Crystal record: Li4Cr3ZnO8 (R-3m)

The starting structure is that of Li4MgNi3O8 (R-3m), with Ni replaced by Cr, and Mg replaced by Zn.

VASP relaxed the atoms and the lattice in PBE+U, with PBE PAW potentials (Li_sv, O, Cr_pv, Zn), a 520 eV cutoff, Gaussian smearing of 0.05 eV, U = 3.7 eV on Cr d and 5×5×5 k-points along the computed cell's own vectors. r2SCAN was run once at that geometry, with no U, from the same starting spins. Its potential for Cr has the 3p shell in the core. The spins are collinear and spin–orbit coupling is left out, so no moment has an orbital part. An atom's moment is the part within a sphere round it, so the atoms' moments needn't add up to the cell's. In a test, such moments on V to Ni lay typically 0.2 to 0.4 μB from measured ordered moments. In a test, a search of spin orders like the one below ended with antiparallel spins for three in four known antiferromagnets, and with parallel ones for seven in eight ferromagnets.

Computing times, on virtual CPUs of a shared Intel Xeon server
Method | k-points | Work | Runs | Total CPU time
PBE+U (VASP) | 5×5×5 | 1 cell of 16 atoms, relaxed | 4 | 62 min
r2SCAN (VASP) | 5×5×5 | 1 cell of 16 atoms, fixed geometry | 1 | 16 min
A total includes any relaxation, mostly from another method's geometry, and further runs for band edges, spin states, other properties or references, whose cells and meshes can differ.

In a metal, r2SCAN tends to overstate moments. The PBE+U formation energy is against the pure elements, each relaxed by the same method but with no U on Cr. It includes the fitted corrections of Wang et al. (2021) that the Materials Project uses: −0.687 eV for each O and −1.999 eV for each Cr. In a test on known compounds, such values lay typically 0.05 eV per atom from measured enthalpies, and over 0.18 in one case of ten. It doesn't show whether the crystal is stable against other compounds.

The crystal is trigonal (R-3m). Its 16-atom cell in JSON:
{"lattice_angstrom": [[2.9687, 1.714, 4.8231], [-2.9687, 1.714, 4.8231], [0.0, -3.4279, 4.8231]], "species": ["Li", "Li", "Li", "Li", "O", "O", "O", "O", "O", "O", "O", "O", "Cr", "Cr", "Cr", "Zn"], "fractional": [[0.5, 0.5, 0.0], [0.5, 0.0, 0.5], [0.0, 0.0, 0.0], [0.0, 0.5, 0.5], [0.2507, 0.2507, 0.7707], [0.7493, 0.7493, 0.2293], [0.7493, 0.2293, 0.7493], [0.2507, 0.7707, 0.2507], [0.2427, 0.2427, 0.2427], [0.7573, 0.7573, 0.7573], [0.7707, 0.2507, 0.2507], [0.2293, 0.7493, 0.7493], [0.0, 0.0, 0.5], [0.0, 0.5, 0.0], [0.5, 0.0, 0.0], [0.5, 0.5, 0.5]]}

Spin moments in μB, in the same order of atoms:
PBE+U: 0.00 0.00 0.00 0.00 −0.10 −0.10 −0.10 −0.10 −0.02 −0.02 −0.10 −0.10 2.84 2.84 2.84 −0.04
r2SCAN: 0.00 0.00 0.00 0.00 −0.04 −0.04 −0.04 −0.04 0.01 0.01 −0.04 −0.04 2.68 2.68 2.68 0.00

Net spin moment of the 16-atom cell: PBE+U gives 8.00 μB, r2SCAN gives 8.00 μB
Formation energy: PBE+U gives −2.230 eV/atom
Volume: PBE+U gives 9.20 Å³ per atom

In PBE+U the state given has parallel spins, and no gap or one of under 0.1 eV. Its spins started with sizes of 4 μB on Cr. The crystal was first relaxed from a start with parallel spins, and one other pattern of signs was then tried at that geometry. The first state is the one given. The other had antiparallel spins that don't cancel, with a net moment of 2.22 μB for this cell, and lay 11 meV per atom of Cr above it. An order that wasn't tried may lie lower. The relaxation kept the symmetry of the atoms and their starting spins. Any distortions of under 0.02 Å were then averaged out.